GdVB4 (Pbam)

The starting structure is Materials Project mp-1191160.

Method
VASP relaxed the atoms and the lattice in PBE+U, with PBE PAW potentials (B, V_pv, Gd), a 520 eV cutoff, Gaussian smearing of 0.1 eV, U = 6 eV on Gd f and 5×2×8 k-points along the computed cell's own vectors. The spins are collinear and spin–orbit coupling is left out, so no moment has an orbital part. An atom's moment is the part within a sphere round it, so the atoms' moments needn't add up to the cell's. In a test, a search of spin orders like the one below ended with antiparallel spins for three in four known antiferromagnets, and with parallel ones for seven in eight ferromagnets.

Computing times, on virtual CPUs of a shared server
Method | k-points | Work | Runs | Total CPU time
PBE+U (VASP) | 5×2×8 | 1 cell of 24 atoms, relaxed | 4 | 12 h
A total includes any relaxation, mostly from another method's geometry, and further runs for band edges, spin states, other properties or references, whose cells and meshes can differ.

The PBE+U formation energy is against the pure elements, each relaxed by the same method, and has no fitted corrections. In a test on known compounds, such values lay typically 0.05 eV per atom from measured enthalpies, and over 0.18 in one case of ten. It doesn't show whether the crystal is stable against other compounds.

Structure
The crystal is orthorhombic, Pbam (No. 55), with a = 6.039 Å, b = 11.696 Å, c = 3.482 Å. These and the sites are of the conventional cell, and the computed one has 24 atoms.

Element | Site | Position | Spin moment in PBE+U (μB)
B | 4h | 0.2840, 0.3148, 1/2 | −0.02
B | 4h | 0.3629, 0.4672, 1/2 | −0.02
B | 4h | 0.3861, 0.0469, 1/2 | −0.01
B | 4h | 0.4766, 0.1913, 1/2 | −0.02
V | 4g | 0.1262, 0.4175, 0 | −0.08
Gd | 4g | 0.1234, 0.1516, 0 | 6.87

Results
Net spin moment of the 24-atom cell: PBE+U gives 27.85 μB
Formation energy: PBE+U gives −0.652 eV/atom
Volume: PBE+U gives 10.25 Å³ per atom

In PBE+U the state given has parallel spins, and no gap or one of under 0.1 eV. Its spins started with sizes of 2.5 μB on V and 7 μB on Gd. The crystal was first relaxed from a start with the spin of Gd opposed to those of the 3d metals, and two other patterns of signs were then tried at that geometry. The first state is the one given. The nearest other had antiparallel spins that cancel, and lay 2 meV per atom of Gd above it. So small a difference leaves the true order open. The relaxation kept the symmetry of the atoms and their starting spins. Any distortions of under 0.02 Å were then averaged out.